Relaxed structures: HfSiC2

Biaxial strain was applied to HfSiC2 in the (11-20) plane. Positive strain is tensile. Indices refer to the conventional cell of the ordered crystal (P3m1). The atoms and the rest of the lattice relaxed, so that the only stress is the imposed one.

HfSiC2 (P3m1), -0.5% biaxial strain in the (11-20) plane, relaxed in PBE:
{"group": "Cm", "cell": {"a": 5.743, "b": 3.344, "c": 10.984, "beta": 90.0}, "sites": [["C", "2a", 0.1684, 0.5, 0.7217], ["C", "2a", 0.3323, 0, 0.9975], ["C", "2a", 0.3342, 0, 0.5006], ["C", "2a", 0.4994, 0.5, 0.2765], ["Hf", "2a", 0.3338, 0, 0.7987], ["Hf", "2a", 0.498, 0.5, 0.0738], ["Si", "2a", 0.1677, 0.5, 0.553], ["Si", "2a", 0.3329, 0, 0.326]]}

HfSiC2 (P3m1), -1% biaxial strain in the (11-20) plane, relaxed in PBE:
{"group": "Cm", "cell": {"a": 5.714, "b": 3.357, "c": 10.929, "beta": 90.0}, "sites": [["C", "2a", 0.1704, 0.5, 0.7219], ["C", "2a", 0.331, 0, 0.9977], ["C", "2a", 0.3351, 0, 0.5007], ["C", "2a", 0.4988, 0.5, 0.2767], ["Hf", "2a", 0.3344, 0, 0.7986], ["Hf", "2a", 0.4956, 0.5, 0.0737], ["Si", "2a", 0.169, 0.5, 0.5529], ["Si", "2a", 0.3324, 0, 0.3258]]}

HfSiC2 (P3m1), -1.5% biaxial strain in the (11-20) plane, relaxed in PBE:
{"group": "Cm", "cell": {"a": 5.685, "b": 3.37, "c": 10.873, "beta": 90.0}, "sites": [["C", "2a", 0.1733, 0.5, 0.7221], ["C", "2a", 0.3283, 0, 0.9978], ["C", "2a", 0.3367, 0, 0.5008], ["C", "2a", 0.4981, 0.5, 0.2769], ["Hf", "2a", 0.3358, 0, 0.7984], ["Hf", "2a", 0.4917, 0.5, 0.0736], ["Si", "2a", 0.1709, 0.5, 0.5528], ["Si", "2a", 0.3319, 0, 0.3256]]}

HfSiC2 (P3m1), -1.5% biaxial strain in the (11-20) plane, relaxed in r2SCAN:
{"group": "Cm", "cell": {"a": 5.664, "b": 3.356, "c": 10.812, "beta": 90.0}, "sites": [["C", "2a", 0.173, 0.5, 0.7225], ["C", "2a", 0.3283, 0, 0.9976], ["C", "2a", 0.3366, 0, 0.501], ["C", "2a", 0.4985, 0.5, 0.2767], ["Hf", "2a", 0.3356, 0, 0.7978], ["Hf", "2a", 0.4919, 0.5, 0.0733], ["Si", "2a", 0.1707, 0.5, 0.5533], ["Si", "2a", 0.3321, 0, 0.3258]]}

HfSiC2 (P3m1), -1.5% biaxial strain in the (11-20) plane, other dimensions held, relaxed in PBE:
{"group": "Cm", "cell": {"a": 5.685, "b": 3.332, "c": 10.873, "beta": 90.0}, "sites": [["C", "2a", 0.1702, 0.5, 0.7215], ["C", "2a", 0.3311, 0, 0.9977], ["C", "2a", 0.335, 0, 0.5007], ["C", "2a", 0.4987, 0.5, 0.2771], ["Hf", "2a", 0.3345, 0, 0.7988], ["Hf", "2a", 0.4959, 0.5, 0.0742], ["Si", "2a", 0.1688, 0.5, 0.5524], ["Si", "2a", 0.3325, 0, 0.3256]]}
